Crystal record: TiTaIrRu5 (Pmm2)

TiTaIrRu5 was built from TiTaIrCo5 (Pmm2; itself made from TaCo3 by substitution) by replacing Co by Ru.

We optimised the atoms and lattice with plane-wave r2SCAN in our DFT code, keeping the symmetry. For comparison we relaxed it with the hybrid HSE06 (our DFT code), PBEsol (our DFT code) and the machine-learned potential PET-OMat-S.

Computing times, on virtual CPUs of a shared AMD EPYC server
Method | k-points | One run
r2SCAN (our DFT code) | 10×10×5 | 4.1 min on 1 CPU
PBEsol (our DFT code) | 10×10×5 | 92 s on 1 CPU
OFR2 (VASP) | 10×10×5 | not given
SCAN (VASP) | 10×10×5 | not given
HSE06 (our DFT code) | 8×8×4 | 3.3 min on 8 CPUs
PET-OMat-S | n/a | under 1 s on 1 CPU
One run is the wall time to compute the 8-atom cell from scratch, at fixed geometry with those k-points, plus any analysis of its bands, orbitals and charges, which differs between methods.

HSE06 tends to make a metal's bands too wide and its moments too large, so a GGA is often nearer to measurement. The density of states is a broadened average over interpolated bands, and can be 20% or more from the value at the Fermi level itself.

The crystal is orthorhombic (Pmm2). Its primitive cell in POSCAR format:
TiTaIrRu5
1.0
3.8662 0 0
0 3.8515 0
0 0 7.6894
Ti Ru Ta Ir
1 5 1 1
Direct
0 0 0.9983
0 0.5 0.2472
0.5 0.5 0.0027
0.5 0 0.2469
0.5 0.5 0.5002
0.5 0 0.753
0 0 0.499
0 0.5 0.7526

At 0 K, PBEsol finds no imaginary vibration at the zone centre.

Formation energy (eV/atom): r2SCAN gives −0.306, HSE06 gives −0.349, PBEsol gives −0.275, PET-OMat-S gives −0.275
Volume per atom (Å³): r2SCAN gives 14.31, HSE06 gives 14.09, PBEsol gives 14.11, PET-OMat-S gives 14.60
Bulk modulus (GPa): r2SCAN gives 290, PBEsol gives 297, PET-OMat-S gives 250
Density of states at E_F (states/eV per atom): r2SCAN gives 1.09, HSE06 gives 0.84, PBEsol gives 1.14
Shear modulus (GPa): r2SCAN gives 131, PBEsol gives 137, PET-OMat-S gives 113
Debye temperature from elasticity (K): r2SCAN gives 427, PBEsol gives 436, PET-OMat-S gives 399
Highest phonon at Γ (cm⁻¹): PBEsol gives 234, PET-OMat-S gives 217

It has no band gap in r2SCAN, and the states at the Fermi level are mainly Ru d. It has none in HSE06 either.